Relaxed structures: Rh6Al2B

Films of Rh6Al2B with (111) faces were cut to different thicknesses. Each has the bulk's composition, and bare surfaces. Indices refer to the conventional cell of the ordered crystal (Fm-3m). The in-plane lattice was held at the bulk's, and all atoms relaxed.

The (111) surface of Rh6Al2B (Fm-3m), 4.5 Å film, relaxed in r2SCAN:
9
Lattice="5.5182 0 0 -2.7591 4.7789 0 0 0 15.3194" pbc="T T F"
Rh -1.316 2.426 6.533
Rh 1.316 2.426 6.533
Rh 0 4.706 6.533
Al 0 0 6.688
B 2.759 1.593 7.66
Al 0 3.186 8.631
Rh 1.316 0.76 8.786
Rh 4.202 0.76 8.786
Rh 2.759 3.259 8.786

The (111) surface of Rh6Al2B (Fm-3m), 4.5 Å film, relaxed in PBEsol:
9
Lattice="5.497 0 0 -2.7485 4.7605 0 0 0 15.3194" pbc="T T F"
Rh -1.308 2.418 6.537
Rh 1.308 2.418 6.537
Rh 0 4.684 6.537
Al 0 0 6.674
B 2.748 1.587 7.66
Al 0 3.174 8.646
Rh 1.308 0.755 8.783
Rh 4.189 0.755 8.783
Rh 2.748 3.25 8.783

The (111) surface of Rh6Al2B (Fm-3m), 4.5 Å film, relaxed in r2SCAN+SOC:
9
Lattice="5.5194 0 0 -2.7597 4.7799 0 0 0 15.3194" pbc="T T F"
Rh -1.317 2.426 6.531
Rh 1.317 2.426 6.531
Rh 0 4.708 6.531
Al 0 0 6.69
B 2.76 1.593 7.66
Al 0 3.187 8.63
Rh 1.317 0.76 8.788
Rh 4.202 0.76 8.788
Rh 2.76 3.259 8.788

The (111) surface of Rh6Al2B (Fm-3m), 9.0 Å film, relaxed in r2SCAN:
18
Lattice="5.5182 0 0 -2.7591 4.7789 0 0 0 19.8085" pbc="T T F"
Rh -1.31 2.429 6.567
Rh 1.31 2.429 6.567
Rh 0 4.699 6.567
Al 0 0 6.671
B 2.759 1.593 7.633
Rh 1.34 0.774 8.842
Rh 4.178 0.774 8.842
Al 0 3.186 8.754
Rh 2.759 3.232 8.842
Rh 0 1.547 10.967
Rh -1.419 4.005 10.967
Rh 1.419 4.005 10.967
Al 2.759 1.593 11.054
B 0 3.186 12.176
Al 0 0 13.137
Rh 2.759 0.08 13.242
Rh 1.449 2.35 13.242
Rh 4.07 2.35 13.242

The (111) surface of Rh6Al2B (Fm-3m), 9.0 Å film, relaxed in PBEsol:
18
Lattice="5.497 0 0 -2.7485 4.7605 0 0 0 19.8085" pbc="T T F"
Rh -1.304 2.421 6.575
Rh 1.304 2.421 6.575
Rh 0 4.68 6.575
Al 0 0 6.666
B 2.748 1.587 7.645
Rh 1.332 0.769 8.844
Rh 4.165 0.769 8.844
Al 0 3.174 8.763
Rh 2.748 3.223 8.844
Rh 0 1.538 10.965
Al 2.748 1.587 11.045
Rh -1.417 3.992 10.965
Rh 1.417 3.992 10.965
B 0 3.174 12.164
Al 0 0 13.143
Rh 2.748 0.081 13.234
Rh 1.444 2.34 13.234
Rh 4.053 2.34 13.234

The (111) surface of Rh6Al2B (Fm-3m), 9.0 Å film, relaxed in r2SCAN+SOC:
18
Lattice="5.5194 0 0 -2.7597 4.7799 0 0 0 19.8085" pbc="T T F"
Rh -1.311 2.43 6.565
Rh 1.311 2.43 6.565
Rh 0 4.7 6.565
Al 0 0 6.672
B 2.76 1.593 7.632
Rh 1.341 0.774 8.841
Rh 4.179 0.774 8.841
Al 0 3.187 8.753
Rh 2.76 3.232 8.841
Rh 0 1.548 10.967
Rh -1.419 4.006 10.967
Rh 1.419 4.006 10.967
Al 2.76 1.593 11.056
B 0 3.187 12.177
Al 0 0 13.136
Rh 2.76 0.08 13.244
Rh 1.449 2.35 13.244
Rh 4.07 2.35 13.244

The (111) surface of Rh6Al2B (Fm-3m), 13.5 Å film, relaxed in r2SCAN:
27
Lattice="5.5182 0 0 -2.7591 4.7789 0 0 0 24.2976" pbc="T T F"
Rh -1.308 2.431 6.545
Rh 1.308 2.431 6.545
Rh 0 4.696 6.545
Al 0 0 6.678
B 2.759 1.593 7.619
Rh 1.341 0.774 8.822
Rh 4.178 0.774 8.822
Al 0 3.186 8.778
Rh 2.759 3.231 8.822
Rh 0 1.544 10.979
Al 2.759 1.593 11.049
Rh -1.422 4.007 10.979
Rh 1.422 4.007 10.979
B 0 3.186 12.149
Al 0 0 13.249
Rh 2.759 0.049 13.318
Rh 1.422 2.365 13.318
Rh 4.096 2.365 13.318
Rh 1.419 0.819 15.476
Rh 4.1 0.819 15.476
Rh 2.759 3.141 15.476
Al 0 3.186 15.52
B 0 0 16.679
Al 2.759 1.593 17.62
Rh 0 1.676 17.753
Rh -1.308 3.941 17.753
Rh 1.308 3.941 17.753

The (111) surface of Rh6Al2B (Fm-3m), 13.5 Å film, relaxed in PBEsol:
27
Lattice="5.497 0 0 -2.7485 4.7605 0 0 0 24.2976" pbc="T T F"
Rh -1.302 2.422 6.563
Rh 1.302 2.422 6.563
Rh 0 4.677 6.563
Al 0 0 6.68
B 2.748 1.587 7.639
Rh 1.333 0.769 8.834
Rh 4.164 0.769 8.834
Al 0 3.174 8.792
Rh 2.748 3.222 8.834
Rh 0 1.535 10.983
Al 2.748 1.587 11.049
Rh -1.419 3.993 10.983
Rh 1.419 3.993 10.983
B 0 3.174 12.149
Al 0 0 13.248
Rh 2.748 0.051 13.315
Rh 1.419 2.355 13.315
Rh 4.078 2.355 13.315
Rh 1.416 0.817 15.463
Rh 4.081 0.817 15.463
Rh 2.748 3.126 15.463
Al 0 3.174 15.506
B 0 0 16.658
Al 2.748 1.587 17.617
Rh 0 1.671 17.734
Rh -1.302 3.925 17.734
Rh 1.302 3.925 17.734

The (111) surface of Rh6Al2B (Fm-3m), 13.5 Å film, relaxed in r2SCAN+SOC:
27
Lattice="5.5194 0 0 -2.7597 4.7799 0 0 0 24.2976" pbc="T T F"
Rh -1.308 2.431 6.543
Rh 1.308 2.431 6.543
Rh 0 4.697 6.543
Al 0 0 6.677
B 2.76 1.593 7.618
Rh 1.341 0.774 8.822
Rh 4.178 0.774 8.822
Al 0 3.187 8.777
Rh 2.76 3.231 8.822
Rh 0 1.544 10.979
Al 2.76 1.593 11.05
Rh -1.422 4.008 10.979
Rh 1.422 4.008 10.979
B 0 3.187 12.149
Al 0 0 13.248
Rh 2.76 0.049 13.318
Rh 1.422 2.365 13.318
Rh 4.097 2.365 13.318
Rh 1.419 0.819 15.476
Rh 4.101 0.819 15.476
Rh 2.76 3.142 15.476
Al 0 3.187 15.521
B 0 0 16.68
Al 2.76 1.593 17.62
Rh 0 1.676 17.754
Rh -1.308 3.942 17.754
Rh 1.308 3.942 17.754

The (111) surface of Rh6Al2B (Fm-3m), 18.0 Å film, relaxed in r2SCAN:
36
Lattice="5.5182 0 0 -2.7591 4.7789 0 0 0 28.7867" pbc="T T F"
Rh -1.309 2.43 6.533
Rh 1.309 2.43 6.533
Rh 0 4.697 6.533
Al 0 0 6.67
B 2.759 1.593 7.608
Rh 1.342 0.775 8.815
Rh 4.176 0.775 8.815
Al 0 3.186 8.763
Rh 2.759 3.229 8.815
Rh 0 1.542 10.964
Rh -1.424 4.008 10.964
Rh 1.424 4.008 10.964
Al 2.759 1.593 11.055
B 0 3.186 12.136
Al 0 0 13.291
Rh 2.759 0.052 13.293
Rh 1.424 2.364 13.293
Rh 4.094 2.364 13.293
Rh 1.424 0.822 15.494
Rh 4.094 0.822 15.494
Rh 2.759 3.134 15.494
Al 0 3.186 15.496
B 0 0 16.65
Al 2.759 1.593 17.732
Rh 0 1.644 17.823
Rh -1.335 3.957 17.823
Rh 1.335 3.957 17.823
Al 0 0 20.024
Rh -1.342 2.411 19.971
Rh 1.342 2.411 19.971
Rh 0 4.735 19.971
B 2.759 1.593 21.179
Al 0 3.186 22.117
Rh 1.309 0.756 22.254
Rh 4.209 0.756 22.254
Rh 2.759 3.268 22.254

The (111) surface of Rh6Al2B (Fm-3m), 18.0 Å film, relaxed in PBEsol:
36
Lattice="5.497 0 0 -2.7485 4.7605 0 0 0 28.7867" pbc="T T F"
Rh -1.302 2.422 6.56
Rh 1.302 2.422 6.56
Rh 0 4.677 6.56
Al 0 0 6.682
B 2.748 1.587 7.637
Rh 1.334 0.77 8.836
Rh 4.163 0.77 8.836
Al 0 3.174 8.787
Rh 2.748 3.22 8.836
Rh 0 1.534 10.977
Rh -1.42 3.994 10.977
Rh 1.42 3.994 10.977
Al 2.748 1.587 11.063
B 0 3.174 12.145
Al 0 0 13.293
Rh 2.748 0.053 13.3
Rh 1.42 2.354 13.3
Rh 4.077 2.354 13.3
Rh 1.42 0.82 15.487
Rh 4.077 0.82 15.487
Rh 2.748 3.121 15.487
Al 0 3.174 15.494
B 0 0 16.642
Al 2.748 1.587 17.724
Rh 0 1.64 17.81
Rh -1.328 3.941 17.81
Rh 1.328 3.941 17.81
Al 0 0 20
Rh -1.334 2.403 19.951
Rh 1.334 2.403 19.951
Rh 0 4.714 19.951
B 2.748 1.587 21.149
Al 0 3.174 22.105
Rh 1.302 0.752 22.227
Rh 4.195 0.752 22.227
Rh 2.748 3.257 22.227

The (111) surface of Rh6Al2B (Fm-3m), 18.0 Å film, relaxed in r2SCAN+SOC:
36
Lattice="5.5194 0 0 -2.7597 4.7799 0 0 0 28.7867" pbc="T T F"
Rh -1.309 2.431 6.532
Rh 1.309 2.431 6.532
Rh 0 4.698 6.532
Al 0 0 6.67
B 2.76 1.593 7.607
Rh 1.343 0.775 8.815
Rh 4.177 0.775 8.815
Al 0 3.187 8.763
Rh 2.76 3.23 8.815
Rh 0 1.542 10.964
Rh -1.424 4.009 10.964
Rh 1.424 4.009 10.964
Al 2.76 1.593 11.055
B 0 3.187 12.137
Al 0 0 13.29
Rh 2.76 0.052 13.294
Rh 1.424 2.364 13.294
Rh 4.095 2.364 13.294
Rh 1.424 0.822 15.493
Rh 4.095 0.822 15.493
Rh 2.76 3.135 15.493
Al 0 3.187 15.497
B 0 0 16.65
Al 2.76 1.593 17.732
Rh 0 1.644 17.823
Rh -1.336 3.958 17.823
Rh 1.336 3.958 17.823
Al 0 0 20.024
Rh -1.343 2.411 19.971
Rh 1.343 2.411 19.971
Rh 0 4.737 19.971
B 2.76 1.593 21.179
Al 0 3.187 22.117
Rh 1.309 0.756 22.255
Rh 4.211 0.756 22.255
Rh 2.76 3.269 22.255
